Relaxed structures: V3Ga2N

In V3Ga2N, one N atom in 4 was replaced by B, O or P. All runs used one cell of 24 atoms, in which the atoms and the lattice relaxed.

B substituting for N in V3Ga2N (P4132), 1 in 4, relaxed in r2SCAN:
{"group": "R32", "cell": {"a": 9.337, "c": 11.375}, "sites": [["B", "3a", 0, 0, 0], ["Ga", "6c", 0, 0, 0.3037], ["Ga", "18f", 0.0434, 0.5897, 0.3977], ["N", "9e", 0, 0.245, 0.5], ["V", "9d", 0, 0.419, 0], ["V", "9e", 0, 0.8327, 0.5], ["V", "18f", 0.0562, 0.2013, 0.1156]]}

B substituting for N in V3Ga2N (P4132), 1 in 4, relaxed in PBEsol:
{"group": "R32", "cell": {"a": 9.291, "c": 11.313}, "sites": [["B", "3a", 0, 0, 0], ["Ga", "6c", 0, 0, 0.3042], ["Ga", "18f", 0.0429, 0.5887, 0.3974], ["N", "9e", 0, 0.2449, 0.5], ["V", "9d", 0, 0.4186, 0], ["V", "9e", 0, 0.8331, 0.5], ["V", "18f", 0.0563, 0.2015, 0.1158]]}

O substituting for N in V3Ga2N (P4132), 1 in 4, relaxed in r2SCAN:
{"group": "R32", "cell": {"a": 9.28, "c": 11.37}, "sites": [["Ga", "6c", 0, 0, 0.3058], ["Ga", "18f", 0.0449, 0.591, 0.3977], ["N", "9e", 0, 0.249, 0.5], ["O", "3a", 0, 0, 0], ["V", "9d", 0, 0.4195, 0], ["V", "9e", 0, 0.832, 0.5], ["V", "18f", 0.0553, 0.1963, 0.1147]]}

O substituting for N in V3Ga2N (P4132), 1 in 4, relaxed in PBEsol:
{"group": "R32", "cell": {"a": 9.234, "c": 11.307}, "sites": [["Ga", "6c", 0, 0, 0.3062], ["Ga", "18f", 0.0449, 0.5906, 0.3975], ["N", "9e", 0, 0.2491, 0.5], ["O", "3a", 0, 0, 0], ["V", "9d", 0, 0.4189, 0], ["V", "9e", 0, 0.8325, 0.5], ["V", "18f", 0.0546, 0.1962, 0.114]]}

P substituting for N in V3Ga2N (P4132), 1 in 4, relaxed in r2SCAN:
{"group": "R32", "cell": {"a": 9.451, "c": 11.5}, "sites": [["Ga", "6c", 0, 0, 0.3043], ["Ga", "18f", 0.0433, 0.5895, 0.3972], ["N", "9e", 0, 0.2378, 0.5], ["P", "3a", 0, 0, 0], ["V", "9d", 0, 0.4201, 0], ["V", "9e", 0, 0.8324, 0.5], ["V", "18f", 0.0535, 0.2097, 0.1251]]}

P substituting for N in V3Ga2N (P4132), 1 in 4, relaxed in PBEsol:
{"group": "R32", "cell": {"a": 9.405, "c": 11.43}, "sites": [["Ga", "6c", 0, 0, 0.3047], ["Ga", "18f", 0.0426, 0.5883, 0.3968], ["N", "9e", 0, 0.2377, 0.5], ["P", "3a", 0, 0, 0], ["V", "9d", 0, 0.4197, 0], ["V", "9e", 0, 0.8328, 0.5], ["V", "18f", 0.0536, 0.2099, 0.1249]]}
